Relaxed structures: PtPd2Cu9

One point defect at a time was put into PtPd2Cu9: Cu vacancy (site 2 of 4); Cu vacancy (site 3 of 4); Cu vacancy (site 4 of 4). The perfect cell has 48 atoms. Its lattice was held, and the atoms relaxed.

A neutral Cu vacancy (site 2 of 4) in PtPd2Cu9 (P4/mmm), 48-atom cell, relaxed in r2SCAN:
{"group": "Immm", "cell": {"a": 7.35, "b": 7.35, "c": 22.075}, "sites": [["Cu", "2b", 0, 0.5, 0.5], ["Cu", "2c", 0, 0, 0.5], ["Cu", "2d", 0, 0.5, 0], ["Cu", "4i", 0, 0, 0.166], ["Cu", "4i", 0, 0, 0.3335], ["Cu", "4j", 0, 0.5, 0.1667], ["Cu", "4j", 0, 0.5, 0.3354], ["Cu", "8l", 0, 0.2499, 0.2505], ["Cu", "8l", 0, 0.2519, 0.0828], ["Cu", "8l", 0, 0.2522, 0.4177], ["Cu", "8n", 0.2491, 0.2514, 0], ["Cu", "16o", 0.2495, 0.2488, 0.1659], ["Pd", "8m", 0.2434, 0, 0.0809], ["Pd", "8m", 0.2491, 0, 0.4167], ["Pt", "8m", 0.2494, 0.5, 0.2502]]}

A neutral Cu vacancy (site 2 of 4) in PtPd2Cu9 (P4/mmm), 48-atom cell, relaxed in PBEsol:
{"group": "Immm", "cell": {"a": 7.313, "b": 7.313, "c": 21.975}, "sites": [["Cu", "2b", 0, 0.5, 0.5], ["Cu", "2c", 0, 0, 0.5], ["Cu", "2d", 0, 0.5, 0], ["Cu", "4i", 0, 0, 0.1659], ["Cu", "4i", 0, 0, 0.3336], ["Cu", "4j", 0, 0.5, 0.1666], ["Cu", "4j", 0, 0.5, 0.3354], ["Cu", "8l", 0, 0.2499, 0.2504], ["Cu", "8l", 0, 0.2516, 0.0826], ["Cu", "8l", 0, 0.2521, 0.4177], ["Cu", "8n", 0.2488, 0.2511, 0], ["Cu", "16o", 0.2495, 0.2488, 0.1658], ["Pd", "8m", 0.2435, 0, 0.0809], ["Pd", "8m", 0.2492, 0, 0.4168], ["Pt", "8m", 0.2494, 0.5, 0.2501]]}

A neutral Cu vacancy (site 3 of 4) in PtPd2Cu9 (P4/mmm), 48-atom cell, relaxed in r2SCAN:
{"group": "I4mm", "cell": {"a": 7.35, "c": 22.075}, "sites": [["Cu", "2a", 0, 0, 0.0822], ["Cu", "2a", 0, 0, 0.2507], ["Cu", "2a", 0, 0, 0.5824], ["Cu", "2a", 0, 0, 0.7508], ["Cu", "2a", 0, 0, 0.9169], ["Cu", "4b", 0, 0.5, 0.0832], ["Cu", "4b", 0, 0.5, 0.2498], ["Cu", "4b", 0, 0.5, 0.4169], ["Cu", "8d", 0, 0.2495, 0.1665], ["Cu", "8d", 0, 0.2496, 0.6665], ["Cu", "8d", 0, 0.2497, 0.5002], ["Cu", "8d", 0, 0.2501, 0.3334], ["Cu", "8d", 0, 0.2511, 0.9991], ["Cu", "8d", 0, 0.2512, 0.8345], ["Pd", "8c", 0.2446, 0.2446, 0.4168], ["Pd", "8c", 0.2497, 0.2497, 0.0829], ["Pt", "8c", 0.2497, 0.2497, 0.7503]]}

A neutral Cu vacancy (site 3 of 4) in PtPd2Cu9 (P4/mmm), 48-atom cell, relaxed in PBEsol:
{"group": "I4mm", "cell": {"a": 7.313, "c": 21.975}, "sites": [["Cu", "2a", 0, 0, 0.0822], ["Cu", "2a", 0, 0, 0.2505], ["Cu", "2a", 0, 0, 0.5825], ["Cu", "2a", 0, 0, 0.7508], ["Cu", "2a", 0, 0, 0.9169], ["Cu", "4b", 0, 0.5, 0.0831], ["Cu", "4b", 0, 0.5, 0.2499], ["Cu", "4b", 0, 0.5, 0.417], ["Cu", "8d", 0, 0.2493, 0.5001], ["Cu", "8d", 0, 0.2496, 0.1664], ["Cu", "8d", 0, 0.2496, 0.6664], ["Cu", "8d", 0, 0.2497, 0.3335], ["Cu", "8d", 0, 0.251, 0.9991], ["Cu", "8d", 0, 0.2511, 0.8345], ["Pd", "8c", 0.2444, 0.2444, 0.4169], ["Pd", "8c", 0.2497, 0.2497, 0.0829], ["Pt", "8c", 0.2497, 0.2497, 0.7503]]}

A neutral Cu vacancy (site 4 of 4) in PtPd2Cu9 (P4/mmm), 48-atom cell, relaxed in r2SCAN:
{"group": "Imm2", "cell": {"a": 7.35, "b": 7.35, "c": 22.075}, "sites": [["Cu", "2a", 0, 0, 0.1671], ["Cu", "2a", 0, 0, 0.4996], ["Cu", "2a", 0, 0, 0.6665], ["Cu", "2a", 0, 0, 0.8335], ["Cu", "2a", 0, 0, 0.9999], ["Cu", "2b", 0, 0.5, 0.1663], ["Cu", "2b", 0, 0.5, 0.3337], ["Cu", "2b", 0, 0.5, 0.5002], ["Cu", "2b", 0, 0.5, 0.668], ["Cu", "2b", 0, 0.5, 0.8335], ["Cu", "2b", 0, 0.5, 0.9981], ["Cu", "4d", 0, 0.2491, 0.2508], ["Cu", "4d", 0, 0.2499, 0.0826], ["Cu", "4d", 0, 0.25, 0.5835], ["Cu", "4d", 0, 0.2509, 0.7508], ["Cu", "4d", 0, 0.2521, 0.4169], ["Cu", "4d", 0, 0.2522, 0.916], ["Cu", "8e", 0.2483, 0.2499, 0.3335], ["Cu", "8e", 0.2494, 0.2493, 0.1669], ["Cu", "8e", 0.2497, 0.2489, 0.4995], ["Pd", "4c", 0.2435, 0, 0.4147], ["Pd", "4c", 0.2491, 0, 0.9168], ["Pd", "4c", 0.2494, 0.5, 0.083], ["Pd", "4c", 0.2497, 0.5, 0.5833], ["Pt", "4c", 0.2456, 0, 0.2518], ["Pt", "4c", 0.2497, 0.5, 0.2501]]}

A neutral Cu vacancy (site 4 of 4) in PtPd2Cu9 (P4/mmm), 48-atom cell, relaxed in PBEsol:
{"group": "Imm2", "cell": {"a": 7.313, "b": 7.313, "c": 21.975}, "sites": [["Cu", "2a", 0, 0, 0.167], ["Cu", "2a", 0, 0, 0.4996], ["Cu", "2a", 0, 0, 0.6665], ["Cu", "2a", 0, 0, 0.8335], ["Cu", "2a", 0, 0, 0.9999], ["Cu", "2b", 0, 0.5, 0.1663], ["Cu", "2b", 0, 0.5, 0.3337], ["Cu", "2b", 0, 0.5, 0.5002], ["Cu", "2b", 0, 0.5, 0.668], ["Cu", "2b", 0, 0.5, 0.8335], ["Cu", "2b", 0, 0.5, 0.9982], ["Cu", "4d", 0, 0.2492, 0.2508], ["Cu", "4d", 0, 0.25, 0.0826], ["Cu", "4d", 0, 0.25, 0.5834], ["Cu", "4d", 0, 0.2511, 0.7508], ["Cu", "4d", 0, 0.2517, 0.4168], ["Cu", "4d", 0, 0.2521, 0.9161], ["Cu", "8e", 0.248, 0.2498, 0.3336], ["Cu", "8e", 0.2494, 0.2492, 0.1669], ["Cu", "8e", 0.2496, 0.2489, 0.4995], ["Pd", "4c", 0.2436, 0, 0.4148], ["Pd", "4c", 0.2492, 0, 0.9168], ["Pd", "4c", 0.2495, 0.5, 0.083], ["Pd", "4c", 0.2497, 0.5, 0.5833], ["Pt", "4c", 0.2453, 0, 0.2518], ["Pt", "4c", 0.2498, 0.5, 0.2501]]}
